Relaxed structures: CaNi2Si

Films of CaNi2Si with (10-10) faces were cut to different thicknesses. Each has the bulk's composition, and bare surfaces. The in-plane lattice was held at the bulk's, and all atoms relaxed.

CaNi2Si (P63/mmc), relaxed in PBEsol (Quantum ESPRESSO):
{"group": "P6_3/mmc", "cell": {"a": 3.946, "c": 9.726}, "sites": [["Ca", "2c", "1/3", "2/3", 0.25], ["Ni", "4f", "1/3", "2/3", 0.5407], ["Si", "2a", 0, 0, 0]]}

The (10-10) surface of CaNi2Si (P63/mmc), 3.4 Å film, relaxed in PBEsol (Quantum ESPRESSO):
8
Lattice="3.9467 0 0 0 9.7341 0 0 0 15.2794" pbc="T T F"
Ni 0 5.296 6.571
Ni 0 9.306 6.571
Ca 0 2.434 6.843
Si 1.973 0 7.64
Si 1.973 4.867 7.64
Ca 0 7.301 8.436
Ni 0 0.429 8.708
Ni 0 4.438 8.708

The (10-10) surface of CaNi2Si (P63/mmc), 6.8 Å film, relaxed in PBEsol (Quantum ESPRESSO):
16
Lattice="3.9467 0 0 0 9.7341 0 0 0 18.6986" pbc="T T F"
Ni 0 5.217 6.604
Ni 0 9.384 6.604
Ca 0 2.434 6.763
Si 1.973 4.872 7.639
Si 1.973 9.729 7.639
Ca 0 7.301 8.608
Ni 0 0.448 8.806
Ni 0 4.419 8.806
Ni 1.973 5.315 9.892
Ni 1.973 9.286 9.892
Ca 1.973 2.434 10.091
Si 0 0.005 11.059
Si 0 4.862 11.059
Ca 1.973 7.301 11.936
Ni 1.973 0.35 12.095
Ni 1.973 4.517 12.095

The (10-10) surface of CaNi2Si (P63/mmc), 10.3 Å film, relaxed in PBEsol (Quantum ESPRESSO):
24
Lattice="3.9467 0 0 0 9.7341 0 0 0 22.1177" pbc="T T F"
Ni 0 5.227 6.565
Ni 0 9.374 6.565
Ca 0 2.434 6.703
Si 1.973 4.874 7.628
Si 1.973 9.727 7.628
Ca 0 7.301 8.65
Ni 0 0.444 8.782
Ni 0 4.423 8.782
Ni 1.973 5.237 9.908
Ni 1.973 9.364 9.908
Ca 1.973 2.434 10
Si 0 0 11.059
Si 0 4.867 11.059
Ca 1.973 7.301 12.118
Ni 1.973 0.37 12.21
Ni 1.973 4.497 12.21
Ni 0 5.311 13.335
Ni 0 9.29 13.335
Ca 0 2.434 13.468
Si 1.973 0.007 14.49
Si 1.973 4.86 14.49
Ca 0 7.301 15.415
Ni 0 0.36 15.553
Ni 0 4.507 15.553
